Relaxed structures: Ta2NbSb

In Ta2NbSb, every Ta atom was replaced by Mo or W. Each began in the structure of Ta2NbSb, and the atoms and the lattice relaxed within its symmetry.

Ta2NbSb (P42/mmc), relaxed in LDA (VASP):
{"group": "P4_2/mmc", "cell": {"a": 5.222, "c": 5.189}, "sites": [["Nb", "2f", 0.5, 0.5, 0.25], ["Sb", "2c", 0, 0.5, 0], ["Ta", "4j", 0, 0.2493, 0.5]]}

Ta2NbSb (P42/mmc), relaxed in SOGGA11 (VASP):
{"group": "P4_2/mmc", "cell": {"a": 5.343, "c": 5.286}, "sites": [["Nb", "2f", 0.5, 0.5, 0.25], ["Sb", "2c", 0, 0.5, 0], ["Ta", "4j", 0, 0.2492, 0.5]]}

Mo2NbSb (P42/mmc), relaxed in PBEsol (our DFT code):
{"group": "P4_2/mmc", "cell": {"a": 5.11, "c": 5.118}, "sites": [["Mo", "4j", 0, 0.2478, 0.5], ["Nb", "2f", 0.5, 0.5, 0.25], ["Sb", "2c", 0, 0.5, 0]]}

Mo2NbSb (P42/mmc), relaxed in LDA (VASP):
{"group": "P4_2/mmc", "cell": {"a": 5.087, "c": 5.091}, "sites": [["Mo", "4j", 0, 0.2478, 0.5], ["Nb", "2f", 0.5, 0.5, 0.25], ["Sb", "2c", 0, 0.5, 0]]}

Mo2NbSb (P42/mmc), relaxed in SOGGA11 (VASP):
{"group": "P4_2/mmc", "cell": {"a": 5.156, "c": 5.166}, "sites": [["Mo", "4j", 0, 0.2472, 0.5], ["Nb", "2f", 0.5, 0.5, 0.25], ["Sb", "2c", 0, 0.5, 0]]}

W2NbSb (P42/mmc), relaxed in PBEsol (our DFT code):
{"group": "P4_2/mmc", "cell": {"a": 5.134, "c": 5.121}, "sites": [["Nb", "2f", 0.5, 0.5, 0.25], ["Sb", "2c", 0, 0.5, 0], ["W", "4j", 0, 0.2481, 0.5]]}

W2NbSb (P42/mmc), relaxed in LDA (VASP):
{"group": "P4_2/mmc", "cell": {"a": 5.114, "c": 5.096}, "sites": [["Nb", "2f", 0.5, 0.5, 0.25], ["Sb", "2c", 0, 0.5, 0], ["W", "4j", 0, 0.2482, 0.5]]}

W2NbSb (P42/mmc), relaxed in SOGGA11 (VASP):
{"group": "P4_2/mmc", "cell": {"a": 5.196, "c": 5.175}, "sites": [["Nb", "2f", 0.5, 0.5, 0.25], ["Sb", "2c", 0, 0.5, 0], ["W", "4j", 0, 0.2481, 0.5]]}

W2NbSb (P42/mmc), held on the lattice of Ta2NbSb, relaxed in r2SCAN (our DFT code):
{"group": "P4_2/mmc", "cell": {"a": 5.284, "c": 5.252}, "sites": [["Nb", "2f", 0.5, 0.5, 0.25], ["Sb", "2c", 0, 0.5, 0], ["W", "4j", 0, 0.2471, 0.5]]}

W2NbSb (P42/mmc), held on the lattice of Ta2NbSb, relaxed in PBEsol (our DFT code):
{"group": "P4_2/mmc", "cell": {"a": 5.25, "c": 5.215}, "sites": [["Nb", "2f", 0.5, 0.5, 0.25], ["Sb", "2c", 0, 0.5, 0], ["W", "4j", 0, 0.2476, 0.5]]}

W2NbSb (P42/mmc), held on the lattice of Ta2NbSb, relaxed in LDA (VASP):
{"group": "P4_2/mmc", "cell": {"a": 5.222, "c": 5.188}, "sites": [["Nb", "2f", 0.5, 0.5, 0.25], ["Sb", "2c", 0, 0.5, 0], ["W", "4j", 0, 0.2477, 0.5]]}

W2NbSb (P42/mmc), held on the lattice of Ta2NbSb, relaxed in SOGGA11 (VASP):
{"group": "P4_2/mmc", "cell": {"a": 5.343, "c": 5.286}, "sites": [["Nb", "2f", 0.5, 0.5, 0.25], ["Sb", "2c", 0, 0.5, 0], ["W", "4j", 0, 0.2464, 0.5]]}
